Relaxed structures: PbSi11

In PbSi11, one Si atom in 44 (site 5 of 11) was replaced by B, Al or As. All runs used one cell of 48 atoms, in which the atoms and the lattice relaxed.

B substituting for Si (site 5 of 11) in PbSi11 (P3m1), 1 in 44, relaxed in PBEsol:
{"group": "P3m1", "cell": {"a": 7.752, "c": 19.295}, "sites": [["B", "1a", 0, 0, 0.4257], ["Pb", "1b", "1/3", "2/3", 0.1309], ["Pb", "3d", 0.3309, 0.1654, 0.133], ["Si", "1a", 0, 0, 0.3193], ["Si", "1a", 0, 0, 0.7843], ["Si", "1a", 0, 0, 0.9061], ["Si", "1b", "1/3", "2/3", 0.2679], ["Si", "1b", "1/3", "2/3", 0.6187], ["Si", "1b", "1/3", "2/3", 0.7419], ["Si", "1c", "2/3", "1/3", 0.0683], ["Si", "1c", "2/3", "1/3", 0.4621], ["Si", "1c", "2/3", "1/3", 0.5841], ["Si", "1c", "2/3", "1/3", 0.9469], ["Si", "3d", 0.0002, 0.5001, 0.9061], ["Si", "3d", 0.0011, 0.5005, 0.7839], ["Si", "3d", 0.0047, 0.5024, 0.4275], ["Si", "3d", 0.1504, 0.3008, 0.4593], ["Si", "3d", 0.1649, 0.3298, 0.5814], ["Si", "3d", 0.1661, 0.3322, 0.0665], ["Si", "3d", 0.1666, 0.3332, 0.946], ["Si", "3d", 0.326, 0.163, 0.2705], ["Si", "3d", 0.3325, 0.1663, 0.6232], ["Si", "3d", 0.3335, 0.1667, 0.7448], ["Si", "3d", 0.5008, 0.0015, 0.3057]]}

Al substituting for Si (site 5 of 11) in PbSi11 (P3m1), 1 in 44, relaxed in PBEsol:
{"group": "P3m1", "cell": {"a": 7.822, "c": 19.425}, "sites": [["Al", "1a", 0, 0, 0.4261], ["Pb", "1b", "1/3", "2/3", 0.1294], ["Pb", "3d", 0.337, 0.1685, 0.129], ["Si", "1a", 0, 0, 0.3007], ["Si", "1a", 0, 0, 0.7849], ["Si", "1a", 0, 0, 0.9065], ["Si", "1b", "1/3", "2/3", 0.2666], ["Si", "1b", "1/3", "2/3", 0.6271], ["Si", "1b", "1/3", "2/3", 0.7475], ["Si", "1c", "2/3", "1/3", 0.0638], ["Si", "1c", "2/3", "1/3", 0.4638], ["Si", "1c", "2/3", "1/3", 0.5855], ["Si", "1c", "2/3", "1/3", 0.9445], ["Si", "3d", 0.0002, 0.5001, 0.9065], ["Si", "3d", 0.0033, 0.5017, 0.4272], ["Si", "3d", 0.1662, 0.3324, 0.0662], ["Si", "3d", 0.1667, 0.3334, 0.9459], ["Si", "3d", 0.1684, 0.3367, 0.586], ["Si", "3d", 0.1686, 0.3373, 0.465], ["Si", "3d", 0.3326, 0.1663, 0.6241], ["Si", "3d", 0.3334, 0.1667, 0.2655], ["Si", "3d", 0.3334, 0.1667, 0.7457], ["Si", "3d", 0.5001, 0.0003, 0.305], ["Si", "3d", 0.5002, 0.0003, 0.7852]]}

As substituting for Si (site 5 of 11) in PbSi11 (P3m1), 1 in 44, relaxed in PBEsol:
{"group": "P3m1", "cell": {"a": 7.817, "c": 19.329}, "sites": [["As", "1a", 0, 0, 0.4264], ["Pb", "1b", "1/3", "2/3", 0.1287], ["Pb", "3d", 0.3325, 0.1663, 0.1289], ["Si", "1a", 0, 0, 0.3014], ["Si", "1a", 0, 0, 0.7849], ["Si", "1a", 0, 0, 0.9069], ["Si", "1b", "1/3", "2/3", 0.2657], ["Si", "1b", "1/3", "2/3", 0.6245], ["Si", "1b", "1/3", "2/3", 0.7466], ["Si", "1c", "2/3", "1/3", 0.0665], ["Si", "1c", "2/3", "1/3", 0.4646], ["Si", "1c", "2/3", "1/3", 0.5863], ["Si", "1c", "2/3", "1/3", 0.946], ["Si", "3d", 0.0005, 0.5002, 0.3035], ["Si", "3d", 0.1665, 0.3329, 0.5867], ["Si", "3d", 0.1667, 0.3333, 0.9456], ["Si", "3d", 0.1668, 0.3335, 0.0661], ["Si", "3d", 0.1728, 0.3456, 0.4654], ["Si", "3d", 0.3334, 0.1667, 0.7464], ["Si", "3d", 0.3338, 0.1669, 0.6247], ["Si", "3d", 0.3344, 0.1672, 0.2662], ["Si", "3d", 0.5, 0.0001, 0.785], ["Si", "3d", 0.5, 0.0001, 0.9069], ["Si", "3d", 0.5012, 0.0024, 0.4248]]}
